Relaxed structures: CaMg3O4

In CaMg3O4, one Ca atom in 6 was replaced by Na, Y or Bi. All runs used one cell of 48 atoms, in which the atoms and the lattice relaxed.

Na substituting for Ca in CaMg3O4 (Cmmm), 1 in 6, relaxed in r2SCAN:
{"group": "C2/m", "cell": {"a": 13.778, "b": 8.731, "c": 8.721, "beta": 108.31}, "sites": [["Ca", "2d", 0, 0.5, 0.5], ["Ca", "4i", 0.1646, 0, 0.8368], ["Ca", "4i", 0.1669, 0.5, 0.3325], ["Mg", "2b", 0, 0.5, 0], ["Mg", "2c", 0, 0, 0.5], ["Mg", "4i", 0.165, 0, 0.3297], ["Mg", "4i", 0.1662, 0.5, 0.8338], ["Mg", "8j", 0.0006, 0.2452, 0.2455], ["Mg", "8j", 0.1641, 0.2457, 0.0823], ["Mg", "8j", 0.1662, 0.2496, 0.584], ["Na", "2a", 0, 0, 0], ["O", "4g", 0, 0.2597, 0], ["O", "4h", 0, 0.2411, 0.5], ["O", "4i", 0.0059, 0.5, 0.7625], ["O", "4i", 0.0068, 0, 0.2647], ["O", "4i", 0.1607, 0, 0.5721], ["O", "4i", 0.1609, 0.5, 0.0711], ["O", "4i", 0.1727, 0.5, 0.5953], ["O", "4i", 0.1744, 0, 0.0976], ["O", "8j", 0.1662, 0.2587, 0.8331], ["O", "8j", 0.167, 0.241, 0.3337]]}

Na substituting for Ca in CaMg3O4 (Cmmm), 1 in 6, relaxed in PBEsol:
{"group": "C2/m", "cell": {"a": 13.785, "b": 8.731, "c": 8.723, "beta": 108.36}, "sites": [["Ca", "2d", 0, 0.5, 0.5], ["Ca", "4i", 0.1645, 0, 0.8368], ["Ca", "4i", 0.1669, 0.5, 0.3325], ["Mg", "2b", 0, 0.5, 0], ["Mg", "2c", 0, 0, 0.5], ["Mg", "4i", 0.1651, 0, 0.3298], ["Mg", "4i", 0.1662, 0.5, 0.8338], ["Mg", "8j", 0.0006, 0.2455, 0.2458], ["Mg", "8j", 0.1643, 0.246, 0.0823], ["Mg", "8j", 0.1662, 0.2496, 0.5839], ["Na", "2a", 0, 0, 0], ["O", "4g", 0, 0.2601, 0], ["O", "4h", 0, 0.2416, 0.5], ["O", "4i", 0.0056, 0.5, 0.7617], ["O", "4i", 0.0065, 0, 0.2648], ["O", "4i", 0.1611, 0, 0.5728], ["O", "4i", 0.1614, 0.5, 0.0719], ["O", "4i", 0.1723, 0.5, 0.5946], ["O", "4i", 0.1746, 0, 0.0973], ["O", "8j", 0.1661, 0.2583, 0.8331], ["O", "8j", 0.167, 0.2413, 0.3338]]}

Na substituting for Ca in CaMg3O4 (Cmmm), 1 in 6, relaxed in HSE06:
{"group": "C2/m", "cell": {"a": 13.763, "b": 8.72, "c": 8.719, "beta": 108.11}, "sites": [["Ca", "2d", 0, 0.5, 0.5], ["Ca", "4i", 0.1643, 0, 0.8366], ["Ca", "4i", 0.167, 0.5, 0.3326], ["Mg", "2b", 0, 0.5, 0], ["Mg", "2c", 0, 0, 0.5], ["Mg", "4i", 0.1653, 0, 0.3301], ["Mg", "4i", 0.1661, 0.5, 0.8334], ["Mg", "8j", 0.0008, 0.2451, 0.2457], ["Mg", "8j", 0.1642, 0.2456, 0.0823], ["Mg", "8j", 0.166, 0.2496, 0.5839], ["Na", "2a", 0, 0, 0], ["O", "4g", 0, 0.26, 0], ["O", "4h", 0, 0.2413, 0.5], ["O", "4i", 0.0057, 0.5, 0.7624], ["O", "4i", 0.0068, 0, 0.2645], ["O", "4i", 0.1608, 0, 0.5727], ["O", "4i", 0.1612, 0.5, 0.0712], ["O", "4i", 0.1725, 0.5, 0.5948], ["O", "4i", 0.1745, 0, 0.0974], ["O", "8j", 0.166, 0.2586, 0.8333], ["O", "8j", 0.167, 0.2411, 0.3335]]}

Y substituting for Ca in CaMg3O4 (Cmmm), 1 in 6, relaxed in r2SCAN:
{"group": "C2/m", "cell": {"a": 13.908, "b": 8.794, "c": 8.805, "beta": 108.28}, "sites": [["Ca", "2d", 0, 0.5, 0.5], ["Ca", "4i", 0.1669, 0.5, 0.3337], ["Ca", "4i", 0.1675, 0, 0.8316], ["Mg", "2b", 0, 0.5, 0], ["Mg", "2c", 0, 0, 0.5], ["Mg", "4i", 0.1665, 0.5, 0.8325], ["Mg", "4i", 0.1682, 0, 0.3367], ["Mg", "8j", 0.0002, 0.2532, 0.7466], ["Mg", "8j", 0.1671, 0.2503, 0.5829], ["Mg", "8j", 0.1688, 0.253, 0.0844], ["O", "4g", 0, 0.2552, 0], ["O", "4h", 0, 0.2408, 0.5], ["O", "4i", 0.0059, 0.5, 0.7625], ["O", "4i", 0.0066, 0, 0.2591], ["O", "4i", 0.1599, 0, 0.5707], ["O", "4i", 0.1602, 0.5, 0.0703], ["O", "4i", 0.1704, 0, 0.0953], ["O", "4i", 0.1727, 0.5, 0.5955], ["O", "8j", 0.1663, 0.2412, 0.3331], ["O", "8j", 0.1673, 0.2593, 0.8335], ["Y", "2a", 0, 0, 0]]}

Y substituting for Ca in CaMg3O4 (Cmmm), 1 in 6, relaxed in PBEsol:
{"group": "C2/m", "cell": {"a": 13.933, "b": 8.8, "c": 8.811, "beta": 108.47}, "sites": [["Ca", "2d", 0, 0.5, 0.5], ["Ca", "4i", 0.1667, 0.5, 0.3342], ["Ca", "4i", 0.1682, 0, 0.8308], ["Mg", "2b", 0, 0.5, 0], ["Mg", "2c", 0, 0, 0.5], ["Mg", "4i", 0.1664, 0.5, 0.8326], ["Mg", "4i", 0.1682, 0, 0.3364], ["Mg", "8j", 0.0003, 0.2533, 0.7468], ["Mg", "8j", 0.1671, 0.2505, 0.5829], ["Mg", "8j", 0.1686, 0.2529, 0.0842], ["O", "4g", 0, 0.2544, 0], ["O", "4h", 0, 0.2409, 0.5], ["O", "4i", 0.0051, 0, 0.2561], ["O", "4i", 0.0055, 0.5, 0.7616], ["O", "4i", 0.1603, 0, 0.5711], ["O", "4i", 0.1606, 0.5, 0.0716], ["O", "4i", 0.1689, 0, 0.0921], ["O", "4i", 0.1725, 0.5, 0.5952], ["O", "8j", 0.1662, 0.2414, 0.3328], ["O", "8j", 0.1673, 0.2589, 0.8337], ["Y", "2a", 0, 0, 0]]}

Bi substituting for Ca in CaMg3O4 (Cmmm), 1 in 6, spin-polarized, relaxed in r2SCAN:
{"group": "C2/m", "cell": {"a": 13.882, "b": 8.782, "c": 8.815, "beta": 107.45}, "sites": [["Bi", "2a", 0, 0, 0], ["Ca", "2d", 0, 0.5, 0.5], ["Ca", "4i", 0.1633, 0, 0.8377], ["Ca", "4i", 0.1671, 0.5, 0.3312], ["Mg", "2b", 0, 0.5, 0], ["Mg", "2c", 0, 0, 0.5], ["Mg", "4i", 0.163, 0.5, 0.8308], ["Mg", "4i", 0.1713, 0, 0.3407], ["Mg", "8j", 0.0012, 0.2513, 0.2547], ["Mg", "8j", 0.1664, 0.2492, 0.5834], ["Mg", "8j", 0.1702, 0.2516, 0.0863], ["O", "4g", 0, 0.2665, 0], ["O", "4h", 0, 0.2424, 0.5], ["O", "4i", 0.0053, 0.5, 0.7614], ["O", "4i", 0.0145, 0, 0.2798], ["O", "4i", 0.1621, 0, 0.5773], ["O", "4i", 0.1621, 0.5, 0.071], ["O", "4i", 0.1701, 0.5, 0.5905], ["O", "4i", 0.1847, 0, 0.1128], ["O", "8j", 0.1644, 0.2574, 0.8334], ["O", "8j", 0.1676, 0.2419, 0.3342]]}

Bi substituting for Ca in CaMg3O4 (Cmmm), 1 in 6, spin-polarized, relaxed in PBEsol:
{"group": "C2/m", "cell": {"a": 13.882, "b": 8.782, "c": 8.816, "beta": 107.55}, "sites": [["Bi", "2a", 0, 0, 0], ["Ca", "2d", 0, 0.5, 0.5], ["Ca", "4i", 0.1635, 0, 0.8374], ["Ca", "4i", 0.1671, 0.5, 0.3313], ["Mg", "2b", 0, 0.5, 0], ["Mg", "2c", 0, 0, 0.5], ["Mg", "4i", 0.1629, 0.5, 0.8307], ["Mg", "4i", 0.1712, 0, 0.3407], ["Mg", "8j", 0.0012, 0.2514, 0.2545], ["Mg", "8j", 0.1664, 0.2492, 0.5834], ["Mg", "8j", 0.17, 0.2517, 0.086], ["O", "4g", 0, 0.2664, 0], ["O", "4h", 0, 0.2428, 0.5], ["O", "4i", 0.0049, 0.5, 0.7607], ["O", "4i", 0.0139, 0, 0.2791], ["O", "4i", 0.1624, 0, 0.5778], ["O", "4i", 0.1624, 0.5, 0.0716], ["O", "4i", 0.1699, 0.5, 0.5899], ["O", "4i", 0.1841, 0, 0.1118], ["O", "8j", 0.1644, 0.2571, 0.8334], ["O", "8j", 0.1675, 0.2422, 0.334]]}

Bi substituting for Ca in CaMg3O4 (Cmmm), 1 in 6, spin-polarized, relaxed in HSE06:
{"group": "C2/m", "cell": {"a": 13.878, "b": 8.774, "c": 8.809, "beta": 107.48}, "sites": [["Bi", "2a", 0, 0, 0], ["Ca", "2d", 0, 0.5, 0.5], ["Ca", "4i", 0.1635, 0, 0.8375], ["Ca", "4i", 0.167, 0.5, 0.3312], ["Mg", "2b", 0, 0.5, 0], ["Mg", "2c", 0, 0, 0.5], ["Mg", "4i", 0.1631, 0.5, 0.8309], ["Mg", "4i", 0.1712, 0, 0.3406], ["Mg", "8j", 0.0011, 0.2513, 0.2547], ["Mg", "8j", 0.1665, 0.2492, 0.5834], ["Mg", "8j", 0.1702, 0.2515, 0.0862], ["O", "4g", 0, 0.2657, 0], ["O", "4h", 0, 0.2426, 0.5], ["O", "4i", 0.0053, 0.5, 0.7612], ["O", "4i", 0.0143, 0, 0.279], ["O", "4i", 0.1622, 0.5, 0.0713], ["O", "4i", 0.1622, 0, 0.5774], ["O", "4i", 0.1701, 0.5, 0.5903], ["O", "4i", 0.1844, 0, 0.1124], ["O", "8j", 0.1645, 0.2571, 0.8334], ["O", "8j", 0.1675, 0.2421, 0.3342]]}
